Relaxed structures: PbSb2O6

In PbSb2O6, every Pb atom was replaced by Ca or Sr. Each began in the structure of PbSb2O6, and the atoms and the lattice relaxed within its symmetry.

PbSb2O6 (P-31m), relaxed in PBE (VASP):
{"group": "P-31m", "cell": {"a": 5.382, "c": 5.471}, "sites": [["O", "6k", 0, 0.3791, 0.2946], ["Pb", "1a", 0, 0, 0], ["Sb", "2d", "1/3", "2/3", 0.5]]}

CaSb2O6 (P-31m), relaxed in PBE (VASP):
{"group": "P-31m", "cell": {"a": 5.316, "c": 5.114}, "sites": [["Ca", "1a", 0, 0, 0], ["O", "6k", 0, 0.3682, 0.2828], ["Sb", "2d", "1/3", "2/3", 0.5]]}

SrSb2O6 (P-31m), relaxed in PBE (VASP):
{"group": "P-31m", "cell": {"a": 5.353, "c": 5.464}, "sites": [["O", "6k", 0, 0.3772, 0.2938], ["Sb", "2d", "1/3", "2/3", 0.5], ["Sr", "1a", 0, 0, 0]]}

CaSb2O6 (P-31m), held on the lattice of PbSb2O6, relaxed in PBE (VASP):
{"group": "P-31m", "cell": {"a": 5.382, "c": 5.471}, "sites": [["Ca", "1a", 0, 0, 0], ["O", "6k", 0, 0.3707, 0.2946], ["Sb", "2d", "1/3", "2/3", 0.5]]}

CaSb2O6 (P-31m), held on the lattice of PbSb2O6, relaxed in r2SCAN (our DFT code):
{"group": "P-31m", "cell": {"a": 5.318, "c": 5.409}, "sites": [["Ca", "1a", 0, 0, 0], ["O", "6k", 0, 0.3705, 0.2959], ["Sb", "2d", "1/3", "2/3", 0.5]]}
